Relaxed structures: Ta2VSi6

Biaxial strain was applied to Ta2VSi6 in the (001) plane. Positive strain is tensile. Indices refer to the conventional cell of the ordered crystal (C222). On the hexagonal axes of the simpler crystal in which V and Ta aren't told apart, (001) is of the type {0001}. The atoms and the rest of the lattice relaxed, so that the only stress is the imposed one.

Ta2VSi6 (C222), -3% biaxial strain in the (001) plane, relaxed in PBE (GPAW):
{"group": "C222", "cell": {"a": 4.575, "b": 8.027, "c": 6.613}, "sites": [["Si", "4g", 0, 0.1599, 0], ["Si", "8l", 0.2445, 0.0783, 0.3262], ["Ta", "4k", 0.25, 0.25, 0.664], ["V", "2b", 0, 0.5, 0]]}

Ta2VSi6 (C222), -1.5% biaxial strain in the (001) plane, relaxed in PBE (GPAW):
{"group": "C222", "cell": {"a": 4.646, "b": 8.151, "c": 6.568}, "sites": [["Si", "4g", 0, 0.1591, 0], ["Si", "8l", 0.2441, 0.0778, 0.3265], ["Ta", "4k", 0.25, 0.25, 0.6641], ["V", "2b", 0, 0.5, 0]]}

Ta2VSi6 (C222), +1.5% biaxial strain in the (001) plane, relaxed in PBE (GPAW):
{"group": "C222", "cell": {"a": 4.787, "b": 8.399, "c": 6.498}, "sites": [["Si", "4g", 0, 0.158, 0], ["Si", "8l", 0.2438, 0.077, 0.327], ["Ta", "4k", 0.25, 0.25, 0.664], ["V", "2b", 0, 0.5, 0]]}

Ta2VSi6 (C222), +3% biaxial strain in the (001) plane, relaxed in PBE (GPAW):
{"group": "C222", "cell": {"a": 4.858, "b": 8.523, "c": 6.466}, "sites": [["Si", "4g", 0, 0.1576, 0], ["Si", "8l", 0.2438, 0.0765, 0.3271], ["Ta", "4k", 0.25, 0.25, 0.6638], ["V", "2b", 0, 0.5, 0]]}

Ta2VSi6 (C222), +3% biaxial strain in the (001) plane, other dimensions held, relaxed in PBE (GPAW):
{"group": "C222", "cell": {"a": 4.858, "b": 8.523, "c": 6.531}, "sites": [["Si", "4g", 0, 0.1577, 0], ["Si", "8l", 0.2438, 0.0769, 0.3272], ["Ta", "4k", 0.25, 0.25, 0.6639], ["V", "2b", 0, 0.5, 0]]}
